Crystal record: FePt9 (P-6m2)

FePt9 was derived from FeCo9 (P-6m2; itself made from Co by substitution) by replacing Co by Pt.

How was it computed?
The geometry is from PBE (VASP, 450 eV cutoff) under symmetry constraints. Values from the machine-learned potential PET-OMat-S follow a separate relaxation.

Computing times, on virtual CPUs of a shared server
Method | k-points | One run
PBE (VASP) | 13×13×2 | 4.2 min on 8 CPUs
PET-OMat-S | n/a | under 1 s on 1 CPU
One run is the wall time to compute the 10-atom cell from scratch, at fixed geometry with those k-points, plus any analysis of its bands, orbitals and charges, which differs between methods.

The density of states is a broadened average over interpolated bands, and can be 20% or more from the value at the Fermi level itself. The spins were started parallel, and another order may lie lower.

Where are the atoms?
{"space_group": "P-6m2 (No. 187)", "abc_angstrom": [2.754, 2.754, 23.475], "angles": [90, 90, 120], "sites": [["Fe", "1f", 0.6667, 0.3333, 0.5], ["Pt", "1c", 0.3333, 0.6667, 0], ["Pt", "2i", 0.6667, 0.3333, 0.1019], ["Pt", "2h", 0.3333, 0.6667, 0.2037], ["Pt", "2i", 0.6667, 0.3333, 0.306], ["Pt", "2h", 0.3333, 0.6667, 0.4101]]}

What does the calculation predict?
Property | Method and value
Formation energy (eV/atom) | PBE gives −0.008, PET-OMat-S gives −0.015
Spin moment per atom (μB) | PBE gives 0.38
Volume per atom (Å³) | PBE gives 15.42, PET-OMat-S gives 15.39
Bulk modulus (GPa) | PET-OMat-S gives 228
Density of states at E_F (states/eV per atom) | PBE gives 1.50

It has no band gap in PBE, and the states at the Fermi level are mainly Pt d.

What is known of its stability?
At 0 K, PET-OMat-S finds no imaginary vibration in a supercell of 40 atoms.